La3CuHfS7 (P63)

This crystal was derived from La3CuSnS7 (P63) by replacing Sn by Pb, then replacing Pb by Hf.

PBEsol: plane-wave DFT (our DFT code), gave the structure
HSE06: hybrid DFT (our DFT code), relaxed for itself
PET-OMat-S: machine-learned potential, relaxed for itself

Computing times, on virtual CPUs of a shared Intel Xeon server
Method | k-points | One run
PBEsol (our DFT code) | 3×3×4 | 2.5 min on 2 CPUs
r2SCAN (our DFT code) | 3×3×4 | 2.4 min on 2 CPUs
M05-2X (VASP) | 2×2×2 | not given
HSE06 (our DFT code) | 2×2×3 | 3 min on 4 CPUs
PET-OMat-S | n/a | under 1 s on 1 CPU
One run is the wall time to compute the 24-atom cell from scratch, at fixed geometry with those k-points, plus any analysis of its bands, orbitals and charges, which differs between methods. Semilocal runs correct the energies, forces and stresses of HSE06 (our DFT code) for a coarse k-mesh, and a single run's time leaves them out.

The formation energy's elemental references include the S8 molecule. The HSE06 k-mesh is coarse, which can put its gap about 0.05 eV off.

data_La3CuHfS7
_symmetry_space_group_name_H-M 'P63'
_symmetry_Int_Tables_number 173
_cell_length_a 10.2
_cell_length_b 10.2
_cell_length_c 6.014
_cell_angle_alpha 90
_cell_angle_beta 90
_cell_angle_gamma 120
loop_
_atom_site_label
_atom_site_fract_x
_atom_site_fract_y
_atom_site_fract_z
S1 0.6667 0.3333 0.3195
S2 0.0915 0.5762 0.2645
S3 0.2503 0.1579 0.0192
Cu1 0 0 0.0328
Hf1 0.3333 0.6667 0.4268
La1 0.3573 0.2265 0.4983

Hf has 4 S at 2.36 to 2.37 Å.

At 0 K, r2SCAN in our DFT code finds no imaginary vibration at the zone centre.

Band gap (eV): PBEsol gives 1.77, HSE06 gives 3.01
Formation energy (eV/atom): PBEsol gives −1.827, HSE06 gives −2.005, PET-OMat-S gives −1.799
Volume per atom (Å³): PBEsol gives 22.58, HSE06 gives 23.90, PET-OMat-S gives 24.05
Bulk modulus (GPa): PET-OMat-S gives 52
Harmonic-mean electron mass (m_e): PBEsol gives 1.155, HSE06 gives 0.718

In PBEsol the gap is indirect; the valence edge is mainly S p and Cu d. M05-2X typically makes a semiconductor's gap 2.1 eV too wide. The hybrid M05-2X in the program VASP disagrees on the band gap, giving 5.07 eV.